Relaxed structures: InAlAsSb

One point defect at a time was put into InAlAsSb: As-on-In antisite (next to 4 Sb); Sb vacancy (site 1 of 4); Sb vacancy (site 4 of 4). The perfect cell has 32 atoms. Its lattice was held, and the atoms relaxed.

A neutral As-on-In antisite (next to 4 Sb) in InAlAsSb (Cm), 32-atom cell, relaxed in r2SCAN:
32
Lattice="-0.6575 4.3317 7.4867 0.6575 4.3317 -7.4867 -14.1603 -2.1658 -0.0021" pbc="T T T"
As -12.677 2.174 -4.882
Al -10.246 2.162 -4.571
Sb -2.296 2.167 -4.074
In -13.691 4.334 -3.742
Sb -6.145 4.331 -2.878
In -3.323 4.33 -2.661
As -9.727 2.164 -2.096
Al -7.257 2.143 -1.902
As -13.037 0.003 -1.158
As -13.06 4.33 -1.175
Al -10.582 0 -1.023
Al -10.61 4.332 -1.037
As -2.532 0 -0.123
As -2.554 4.33 -0.121
In -14.027 2.166 0.031
In -14.009 6.499 0.03
Sb -6.148 2.147 0.508
Sb -6.143 6.513 0.508
Al -3.473 2.155 0.794
Al -3.468 6.507 0.799
Sb -9.978 0 1.627
Sb -10.027 4.332 1.602
In -7.244 4.331 1.834
As -7.205 -0.002 1.857
As -13.333 2.159 2.603
Al -10.902 2.17 2.916
Sb -2.972 2.165 3.408
In -14.325 4.331 3.754
Sb -6.779 4.333 4.553
In -3.971 4.334 4.833
As -10.382 2.168 5.391
Al -7.912 2.19 5.585

A neutral As-on-In antisite (next to 4 Sb) in InAlAsSb (Cm), 32-atom cell, relaxed in PBEsol:
32
Lattice="-0.6485 4.3216 7.4565 0.6485 4.3216 -7.4565 -14.0976 -2.1608 -0.0135" pbc="T T T"
As -6.51 4.32 -5.599
As -12.625 2.177 -4.878
Al -10.193 2.159 -4.567
Sb -2.281 2.159 -4.056
In -13.644 4.324 -3.74
Sb -6.113 4.32 -2.857
In -3.299 4.315 -2.647
As -9.704 2.161 -2.099
Al -7.246 2.133 -1.907
As -12.985 0.004 -1.159
As -13.019 4.318 -1.183
Al -10.528 0.001 -1.035
Al -10.567 4.322 -1.048
As -2.515 0.001 -0.117
As -2.544 4.32 -0.117
In -13.963 2.161 0.021
In -13.94 6.483 0.018
Sb -6.135 2.144 0.495
Sb -6.126 6.496 0.498
Al -3.462 2.148 0.786
Al -3.453 6.493 0.794
Sb -9.896 0 1.606
Sb -9.984 4.322 1.58
In -7.214 4.321 1.827
As -13.271 2.147 2.578
Al -10.839 2.163 2.891
Sb -2.97 2.161 3.394
In -14.241 4.321 3.725
Sb -6.738 4.325 4.535
In -3.941 4.327 4.821
As -10.347 2.162 5.359
Al -7.886 2.189 5.551

A neutral Sb vacancy (site 1 of 4) in InAlAsSb (Cm), 32-atom cell, relaxed in r2SCAN:
31
Lattice="-0.6575 4.3317 7.4867 0.6575 4.3317 -7.4867 -14.1603 -2.1658 -0.0021" pbc="T T T"
In -13.317 2.21 -7.422
As -12.454 2.247 -4.877
Al -9.974 2.263 -4.545
Sb -2.195 2.193 -4.06
In -13.53 0.102 -3.652
In -13.654 4.311 -3.71
Sb -6.284 4.294 -3.294
In -3.461 4.343 -2.784
As -9.592 2.198 -2.057
Al -7.105 2.227 -1.855
Al -7.108 6.42 -1.948
As -13.043 4.344 -1.137
As -12.844 0.042 -1.044
Al -10.582 4.301 -1.014
Al -10.309 0.052 -0.876
As -2.688 4.324 -0.19
As -2.509 0.004 -0.111
In -14.105 2.174 0.004
Sb -6.279 1.814 0.625
Sb -6.252 6.571 0.559
Al -3.582 2.117 0.793
Al -3.525 6.53 0.823
In -8.449 -0.33 1.564
Sb -9.887 4.331 1.612
In -7.06 4.205 1.778
As -13.348 2.177 2.612
Al -11.016 2.489 3.131
Sb -2.929 2.172 3.385
Sb -6.747 4.336 4.529
In -3.931 4.347 4.824
As -10.291 2.156 5.463

A neutral Sb vacancy (site 1 of 4) in InAlAsSb (Cm), 32-atom cell, relaxed in PBEsol:
31
Lattice="-0.6485 4.3216 7.4565 0.6485 4.3216 -7.4565 -14.0976 -2.1608 -0.0135" pbc="T T T"
In -13.263 2.205 -7.406
As -12.396 2.237 -4.873
Al -9.917 2.27 -4.537
Sb -2.175 2.187 -4.039
In -13.449 0.091 -3.652
In -13.596 4.294 -3.71
Sb -6.255 4.291 -3.311
In -3.443 4.337 -2.782
As -9.552 2.195 -2.051
Al -7.073 6.408 -1.941
Al -7.069 2.237 -1.847
As -12.79 0.042 -1.051
As -12.998 4.331 -1.143
Al -10.534 4.294 -1.017
Al -10.259 0.053 -0.87
As -2.694 4.317 -0.194
As -2.497 0.009 -0.104
In -14.057 2.164 -0.012
Sb -6.266 1.761 0.634
Sb -6.236 6.582 0.57
Al -3.577 2.115 0.787
Al -3.515 6.522 0.825
In -8.459 -0.321 1.562
Sb -9.825 4.329 1.596
In -7.007 4.187 1.745
As -13.285 2.161 2.579
Al -10.934 2.445 3.086
Sb -2.917 2.179 3.37
Sb -6.72 4.335 4.497
In -3.917 4.345 4.814
As -10.243 2.153 5.441

A neutral Sb vacancy (site 4 of 4) in InAlAsSb (Cm), 32-atom cell, relaxed in r2SCAN:
31
Lattice="-0.6575 4.3317 7.4867 0.6575 4.3317 -7.4867 -14.1603 -2.1658 -0.0021" pbc="T T T"
In -13.338 2.116 -7.342
As -12.85 1.989 -4.736
Al -10.37 2.099 -4.512
In -13.74 4.284 -3.756
In -0.02 2.053 -3.539
Sb -5.992 4.323 -2.925
In -3.071 3.985 -2.824
As -9.697 2.151 -2.075
Al -7.187 2.168 -1.951
As -13.033 4.333 -1.171
As -13.104 -0.022 -1.084
Al -10.616 -0.012 -1.024
Al -10.567 4.34 -1.016
As -2.498 0.054 -0.163
As -2.523 4.319 -0.145
In -13.998 2.195 0.104
Al -3.556 6.526 0.226
Sb -6.163 2.158 0.502
Sb -6.173 6.527 0.542
Al -3.503 2.169 0.858
Sb -10.016 4.329 1.642
Sb -10.148 -0.021 1.663
In -7.308 0.039 1.876
In -7.207 4.314 1.875
As -13.464 2.215 2.708
Al -10.992 2.201 2.963
Sb -3.025 2.177 3.476
Sb -6.513 4.425 4.547
In -3.533 4.782 4.632
As -10.293 2.187 5.397
Al -7.737 2.231 5.53

A neutral Sb vacancy (site 4 of 4) in InAlAsSb (Cm), 32-atom cell, relaxed in PBEsol:
31
Lattice="-0.6485 4.3216 7.4565 0.6485 4.3216 -7.4565 -14.0976 -2.1608 -0.0135" pbc="T T T"
In -13.278 2.117 -7.323
As -12.815 2.008 -4.722
Al -10.341 2.102 -4.504
In -13.703 4.309 -3.767
In -0.11 2.126 -3.505
In -2.902 3.901 -2.852
Sb -5.864 4.279 -2.904
As -9.664 2.151 -2.076
Al -7.163 2.157 -1.967
As -12.993 4.327 -1.186
As -13.06 -0.008 -1.09
Al -10.572 -0.013 -1.036
Al -10.531 4.334 -1.024
As -2.481 0.05 -0.172
As -2.5 4.285 -0.163
In -13.929 2.201 0.118
Al -3.538 6.496 0.181
Sb -6.136 2.14 0.483
Sb -6.16 6.506 0.525
Al -3.475 2.156 0.858
Sb -10.118 -0.008 1.648
Sb -9.973 4.325 1.625
In -7.288 0.036 1.9
In -7.177 4.291 1.891
As -13.446 2.276 2.719
Al -10.972 2.212 2.946
Sb -3.041 2.164 3.482
Sb -6.452 4.39 4.549
In -3.488 4.765 4.598
As -10.247 2.173 5.363
Al -7.702 2.185 5.483
